Crystal record: Cs4PI (R-3m)

This crystal was built from Cs4AsI (C2/m) by replacing As by P.

Structure relaxed by r2SCAN in our DFT code. Relaxed separately: the hybrid HSE06 (our DFT code), PBEsol (our DFT code) and the machine-learned potential PET-OMat-S.

Computing times, on virtual CPUs of a shared AMD EPYC server
Method | k-points | One run
r2SCAN (our DFT code) | 7×7×7 | 84 s on 1 CPU
r2SCAN (VASP) | 7×7×7 | not given
PBEsol (our DFT code) | 7×7×7 | 50 s on 1 CPU
LAK (VASP) | 7×7×7 | not given
TASK (VASP) | 7×7×7 | not given
HSE06 (our DFT code) | 7×7×7 | 35 s on 12 CPUs
PET-OMat-S | n/a | under 1 s on 1 CPU
One run is the wall time to compute the 6-atom cell from scratch, at fixed geometry with those k-points, plus any analysis of its bands, orbitals and charges, which differs between methods.

Spin-orbit coupling is left out of the properties listed below, though the crystal holds I. The formation energy's elemental references include the I2 molecule and orthorhombic P.

The crystal is trigonal, R-3m (No. 166, hexagonal axes), with a = 6.276 Å, c = 30.057 Å. Its sites are P 3a (0, 0, 0); I 3b (0, 0, 1/2); Cs 6c (0, 0, 0.1116), 6c (0, 0, 0.3606).

At 0 K, r2SCAN finds no imaginary vibration at the zone centre.

Property | r2SCAN | HSE06 | PBEsol | PET-OMat-S
Band gap (eV) | 0.16 | 0.46 | 0.00 | n/a
Formation energy (eV/atom) | −0.827 | −0.705 | −0.702 | −0.672
Volume per atom (Å³) | 56.96 | 57.74 | 53.65 | 58.99
Bulk modulus (GPa) | n/a | 7 | 8 | 6
Harmonic-mean electron mass (m_e) | n/a | 0.284 | n/a | n/a
Harmonic-mean hole mass (m_e) | n/a | 2.29 | n/a | n/a
Shear modulus (GPa) | n/a | 3 | 3 | 2
Debye temperature from elasticity (K) | n/a | 87 | 88 | 68
Highest TO phonon at Γ (cm⁻¹) | 177 | 178 | 178 | 161

TASK in the program VASP disagrees on the band gap, giving 1.80 eV.